Relaxed structures: Ba2SrCaS4

In Ba2SrCaS4, every Ca atom was replaced by Mg, Zn or Cd. Each began in the structure of Ba2SrCaS4, and the atoms and the lattice relaxed within its symmetry.

Ba2SrCaS4 (Cmmm), relaxed in LDA (SIESTA):
{"group": "Cmmm", "cell": {"a": 8.57, "b": 12.106, "c": 4.288}, "sites": [["Ba", "4f", 0.25, 0.25, 0.5], ["Ca", "2b", 0, 0.5, 0], ["S", "4h", 0.2416, 0.5, 0.5], ["S", "4i", 0, 0.2556, 0], ["Sr", "2a", 0, 0, 0]]}

Ba2SrMgS4 (Cmmm), unstable to distortion according to a learned potential, relaxed in PBEsol (our DFT code):
{"group": "Cmmm", "cell": {"a": 8.511, "b": 11.996, "c": 4.309}, "sites": [["Ba", "4f", 0.25, 0.25, 0.5], ["Mg", "2b", 0, 0.5, 0], ["S", "4h", 0.2454, 0.5, 0.5], ["S", "4i", 0, 0.2748, 0], ["Sr", "2a", 0, 0, 0]]}

Ba2SrMgS4 (Cmmm), unstable to distortion according to a learned potential, relaxed in LDA (SIESTA):
{"group": "Cmmm", "cell": {"a": 8.46, "b": 11.965, "c": 4.258}, "sites": [["Ba", "4f", 0.25, 0.25, 0.5], ["Mg", "2b", 0, 0.5, 0], ["S", "4h", 0.2331, 0.5, 0.5], ["S", "4i", 0, 0.2618, 0], ["Sr", "2a", 0, 0, 0]]}

Ba2SrZnS4 (Cmmm), unstable to distortion according to a learned potential, relaxed in PBEsol (our DFT code):
{"group": "Cmmm", "cell": {"a": 8.545, "b": 12.796, "c": 4.069}, "sites": [["Ba", "4f", 0.25, 0.25, 0.5], ["S", "4h", 0.1983, 0.5, 0.5], ["S", "4i", 0, 0.22, 0], ["Sr", "2a", 0, 0, 0], ["Zn", "2b", 0, 0.5, 0]]}

Ba2SrZnS4 (Cmmm), unstable to distortion according to a learned potential, relaxed in LDA (SIESTA):
{"group": "Cmmm", "cell": {"a": 8.518, "b": 12.481, "c": 4.043}, "sites": [["Ba", "4f", 0.25, 0.25, 0.5], ["S", "4h", 0.1981, 0.5, 0.5], ["S", "4i", 0, 0.2255, 0], ["Sr", "2a", 0, 0, 0], ["Zn", "2b", 0, 0.5, 0]]}

Ba2SrCdS4 (Cmmm), unstable to distortion according to a learned potential, relaxed in PBEsol (our DFT code):
{"group": "Cmmm", "cell": {"a": 8.523, "b": 12.467, "c": 4.226}, "sites": [["Ba", "4f", 0.25, 0.25, 0.5], ["Cd", "2b", 0, 0.5, 0], ["S", "4h", 0.2175, 0.5, 0.5], ["S", "4i", 0, 0.2325, 0], ["Sr", "2a", 0, 0, 0]]}

Ba2SrCdS4 (Cmmm), unstable to distortion according to a learned potential, relaxed in LDA (SIESTA):
{"group": "Cmmm", "cell": {"a": 8.442, "b": 12.231, "c": 4.209}, "sites": [["Ba", "4f", 0.25, 0.25, 0.5], ["Cd", "2b", 0, 0.5, 0], ["S", "4h", 0.2185, 0.5, 0.5], ["S", "4i", 0, 0.2379, 0], ["Sr", "2a", 0, 0, 0]]}
